Relaxed structures: Hf2TlC

In Hf2TlC, every Tl atom was replaced by In or Pb. Each began in the structure of Hf2TlC, and the atoms and the lattice relaxed within its symmetry.

Hf2InC (P63/mmc), relaxed in OFR2 (VASP):
{"group": "P6_3/mmc", "cell": {"a": 3.298, "c": 14.694}, "sites": [["C", "2a", 0, 0, 0], ["Hf", "4f", "1/3", "2/3", 0.0826], ["In", "2d", "1/3", "2/3", 0.75]]}

Hf2PbC (P63/mmc), relaxed in OFR2 (VASP):
{"group": "P6_3/mmc", "cell": {"a": 3.349, "c": 14.493}, "sites": [["C", "2a", 0, 0, 0], ["Hf", "4f", "1/3", "2/3", 0.0823], ["Pb", "2d", "1/3", "2/3", 0.75]]}
